Computed properties of Eu2O2Te (P-3m1)

Eu2O2Te was derived from Eu2O2S (P-3m1) by replacing S by Te.

We optimised the atoms and lattice with plane-wave PBEsol in VASP, keeping the symmetry. For comparison we relaxed it with the machine-learned potential MACE-MPA-0.

Computing times, on virtual CPUs of a shared AMD EPYC server
Method | k-points | One run
PBEsol (VASP) | 12×12×6 | 1.8 min on 16 CPUs
MACE-MPA-0 | n/a | under 1 s on 1 CPU
One run is the wall time to compute the 5-atom cell from scratch, at fixed geometry with those k-points, plus any analysis of its bands, orbitals and charges, which differs between methods.

PBEsol: Without U the 4f levels lie too near the Fermi level. The density of states is a broadened average over interpolated bands, and can be 20% or more from the value at the Fermi level itself. The spins were started parallel, and another order may lie lower.

Trigonal, P-3m1 (No. 164), with a = 3.870 Å, c = 7.757 Å
O 2d (2/3, 1/3, 0.382)
Te 1a (0, 0, 0)
Eu 2d (1/3, 2/3, 0.317)

Property | PBEsol | MACE-MPA-0
Formation energy (eV/atom) | −2.587 | −2.467
Spin moment per atom (μB) | 2.51 | n/a
Volume per atom (Å³) | 20.12 | 21.55
Bulk modulus (GPa) | n/a | 61
Density of states at E_F (states/eV per atom) | 2.32 | n/a

It has no band gap in PBEsol, and the states at the Fermi level are mainly Eu f. OFR2 in the program VASP has no result, as it failed a test of convergence.

A sample of this composition has been made, with a cell that fits I4/mmm (Weber et al., 1999).

At 0 K, MACE-MPA-0 finds no imaginary vibration in a supercell of 20 atoms.